Relaxed structures: Cd3SeTe2

One point defect at a time was put into Cd3SeTe2: Se vacancy; Cd-on-Se antisite; Cd vacancy (next to 3 Se and 1 Te). The perfect cell has 24 atoms. Its lattice was held, and the atoms relaxed.

A neutral Se vacancy in Cd3SeTe2 (P3m1), 24-atom cell, relaxed in PBE:
23
Lattice="7.9385 4.5833 0 -7.9385 4.5833 0 0 0 11.2167" pbc="T T T"
Cd 4.024 2.388 0.043
Cd -0.296 4.073 0.6
Se 2.58 4.493 0.986
Se -5.292 4.587 0.981
Se -1.37 6.773 0.986
Cd -1.079 2.716 2.958
Cd 2.814 4.591 3.689
Cd -1.402 7.025 3.689
Cd -5.292 4.586 3.763
Te 5.504 4.952 4.461
Te 1.326 2.361 4.625
Te -2.59 4.621 4.625
Te 1.3 6.837 4.66
Cd 5.316 4.627 7.319
Cd 1.295 2.401 7.481
Cd -2.539 4.614 7.481
Cd 1.268 6.781 7.516
Te 3.995 2.338 8.404
Te 0.007 0.017 8.464
Te -3.96 2.308 8.464
Te -0.024 4.544 8.794
Cd 3.383 6.789 11.21
Cd 0.216 8.617 11.21

A neutral Cd-on-Se antisite in Cd3SeTe2 (P3m1), 24-atom cell, relaxed in PBE:
{"group": "P3m1", "cell": {"a": 9.167, "c": 11.217}, "sites": [["Cd", "1a", 0, 0, 0.0846], ["Cd", "1a", 0, 0, 0.355], ["Cd", "1b", "1/3", "2/3", 0.0096], ["Cd", "1c", "2/3", "1/3", 0.6632], ["Cd", "3d", 0.1663, 0.3327, 0.6672], ["Cd", "3d", 0.3475, 0.1737, 0.0143], ["Cd", "3d", 0.5023, 0.0045, 0.3147], ["Se", "3d", 0.0027, 0.5014, 0.078], ["Te", "1b", "1/3", "2/3", 0.7548], ["Te", "1c", "2/3", "1/3", 0.4083], ["Te", "3d", 0.171, 0.3419, 0.4111], ["Te", "3d", 0.3345, 0.1672, 0.7562]]}

A neutral Cd vacancy (next to 3 Se and 1 Te) in Cd3SeTe2 (P3m1), 24-atom cell, spin-polarized, relaxed in PBE:
{"group": "P3m1", "cell": {"a": 9.167, "c": 11.217}, "sites": [["Cd", "1b", "1/3", "2/3", 0.669], ["Cd", "1c", "2/3", "1/3", 0.3156], ["Cd", "3d", 0.0131, 0.5065, 0.0213], ["Cd", "3d", 0.1674, 0.3349, 0.3093], ["Cd", "3d", 0.3203, 0.1601, 0.6676], ["Se", "1c", "2/3", "1/3", 0.0783], ["Se", "3d", 0.165, 0.3301, 0.0761], ["Te", "1a", 0, 0, 0.7785], ["Te", "1b", "1/3", "2/3", 0.4131], ["Te", "3d", 0.3311, 0.1655, 0.4117], ["Te", "3d", 0.5015, 0.003, 0.7583]]}
